Monoclinic Bi4S4Br3Cl from first principles

Bi4S4Br3Cl was built from BiSBr (Pnma) by replacing 25% of the Br by Cl in an ordered pattern.

Method
PBE+D3(BJ): plane-wave DFT (VASP), gave the structure
HSE06: hybrid DFT (VASP), at the PBE+D3(BJ) geometry

Computing times, on virtual CPUs of a shared server
Method | k-points | One run
PBE+D3(BJ) (VASP) | 3×6×3 | 5 min on 1 CPU
LAK (VASP) | 3×6×3 | 5.5 min on 1 CPU
HSE06 (VASP) | 2×3×2 | 9.1 min on 2 CPUs
One run is the wall time to compute the 12-atom cell from scratch, at fixed geometry with those k-points, plus any analysis of its bands, orbitals and charges, which differs between methods.

The HSE06 k-mesh misses a band edge, which was reached by a step of 0.43 eV along the PBE+D3(BJ) bands. Spin-orbit coupling is left out of the properties listed below, though the crystal holds Bi. The formation energy's elemental references include the Br2 molecule and the S8 molecule.

Structure
data_Bi4S4Br3Cl
_symmetry_space_group_name_H-M 'Pm'
_symmetry_Int_Tables_number 6
_cell_length_a 8.1
_cell_length_b 4.038
_cell_length_c 9.702
_cell_angle_alpha 90
_cell_angle_beta 90.37
_cell_angle_gamma 90
loop_
_atom_site_label
_atom_site_fract_x
_atom_site_fract_y
_atom_site_fract_z
S1 0.8296 0 0.9432
S2 0.6701 0.5 0.4465
S3 0.3326 0 0.5553
S4 0.1677 0.5 0.0506
Cl1 0.9903 0.5 0.6829
Br1 0.5106 0 0.1719
Br2 0.4889 0.5 0.8284
Br3 0.0117 0 0.3286
Bi1 0.8581 0.5 0.1301
Bi2 0.1385 0 0.8619
Bi3 0.358 0.5 0.3674
Bi4 0.6441 0 0.6333

Properties
Method | Band gap (eV) | Formation energy (eV/atom) | Volume per atom (Å³)
PBE+D3(BJ) | 1.87 | −0.746 | 26.44
HSE06 | 2.60 | n/a | n/a

In PBE+D3(BJ) the gap is indirect; the valence edge is mainly S p; the conduction edge is mainly Bi p.

Experiment
A sample of this composition has been made, with a cell that fits Pnma (Schultz et al., 2014).

Stability
At 0 K, the machine-learned potential PET-MAD-S 1.6+D3(BJ) finds no imaginary vibration in a supercell of 24 atoms.